Computed properties of PbMg5S2Se4 (Cm)

This crystal was modelled from PbCd5S2Se4 (Cm; itself made from CdSe by substitution) by replacing Cd by Mg.

How was it computed?
The geometry is from PBEsol (VASP, 450 eV cutoff) under symmetry constraints. Single-point runs followed with r2SCAN+rVV10 (VASP). Values from the machine-learned potential MACE-MPA-0 follow a separate relaxation.

Computing times, on virtual CPUs of a shared server
Method | k-points | One run
PBEsol (VASP) | 6×3×6 | 5.5 min on 1 CPU
r2SCAN+rVV10 (VASP) | 6×3×6 | 16 min on 2 CPUs
MACE-MPA-0 | n/a | under 1 s on 1 CPU
One run is the wall time to compute the 12-atom cell from scratch, at fixed geometry with those k-points, plus any analysis of its bands, orbitals and charges, which differs between methods.

Spin-orbit coupling is left out of the properties listed below, though the crystal holds Pb. The formation energy's elemental references include the S8 molecule.

Where are the atoms?
The crystal is monoclinic (Cm). Its primitive cell in extended XYZ format, in Å:
12
Lattice="4.1783 0 0 0 -1.8153 -8.4824 -2.0892 9.0287 0.1312" pbc="T T T"
S 0 0.167 -6.642
S 0 6.829 -4.115
Se 0 6.009 -7.83
Se 2.089 3.381 -5.159
Se 0 0.771 -2.473
Se 2.089 3.919 -0.878
Mg 0 -1.583 -8.385
Mg 0 4.871 -5.536
Mg 2.089 1.432 -6.868
Mg 2.089 2.225 -2.828
Mg 0 -0.942 -4.451
Pb 0 5.811 -1.435

What does the calculation predict?
Band gap (eV): PBEsol gives 1.48, r2SCAN+rVV10 gives 1.76
Formation energy (eV/atom): PBEsol gives −1.092, MACE-MPA-0 gives −1.130
Volume per atom (Å³): PBEsol gives 26.58, MACE-MPA-0 gives 27.80
Harmonic-mean electron mass (m_e): PBEsol gives 0.682, r2SCAN+rVV10 gives 0.722

In PBEsol the gap is indirect; the valence edge is mainly Se p and S p; the conduction edge is mainly Pb p and Se p. Local-orbital PBEsol in the program GPAW disagrees on the harmonic-mean electron mass, giving 1.987 m_e.

What is known of its stability?
At 0 K, MACE-MPA-0 finds it unstable against strain.